Relaxed structures: RuCo

The crystal structure of RuCo was changed from Cmmm to CuPt type or CsCl type. The composition was held, and the atoms and the lattice relaxed within each structure's symmetry.

RuCo (Cmmm), spin-polarized, unstable to distortion according to a learned potential, relaxed in PBEsol (VASP):
{"group": "Cmmm", "cell": {"a": 2.697, "b": 4.331, "c": 4.23}, "sites": [["Co", "2a", 0, 0, 0], ["Ru", "2c", 0, 0.5, 0.5]]}
